Crystal record: Ba2IrAuIn4 (Amm2)

This crystal was derived from Ba2IrPtIn4 (Amm2) by replacing Pt by Au.

The geometry is from r2SCAN (VASP, 520 eV cutoff) under symmetry constraints. Values from PBEsol (GPAW) and the machine-learned potential PET-OMat-S follow a separate relaxation.

Computing times, on virtual CPUs of a shared Intel Xeon server
Method | k-points | One run
r2SCAN (VASP) | 4×8×8 | not given
r2SCAN (GPAW) | 4×8×8 | 6 min on 8 CPUs
PBEsol (GPAW) | 4×8×8 | 2.4 min on 8 CPUs
PET-OMat-S | n/a | under 1 s on 1 CPU
One run is the wall time to compute the 8-atom cell from scratch, at fixed geometry with those k-points, plus any analysis of its bands, orbitals and charges, which differs between methods.

The density of states is a broadened average over interpolated bands, and can be 20% or more from the value at the Fermi level itself.

Property | r2SCAN | PBEsol | PET-OMat-S
Formation energy (eV/atom) | −0.574 | −0.466 | −0.452
Volume per atom (Å³) | 27.56 | 26.38 | 28.21
Bulk modulus (GPa) | n/a | n/a | 41
Density of states at E_F (states/eV per atom) | 0.50 | 0.53 | n/a

It has no band gap in r2SCAN.

At 0 K, PET-OMat-S finds no imaginary vibration in a supercell of 64 atoms.

The crystal is orthorhombic (Amm2). Its primitive cell in fractional coordinates:
a, b, c = 8.104, 6.408, 6.408 Å; α, β, γ = 41.51°, 90°, 90°
In 0.1853 0.7223 0.7223
In 0.8147 0.7223 0.7223
In 0.2978 0.3908 0.3908
In 0.7022 0.3908 0.3908
Ba 0 0.0065 0.0065
Ba 0.5 0.1049 0.1049
Ir 0 0.2759 0.2759
Au 0.5 0.8254 0.8254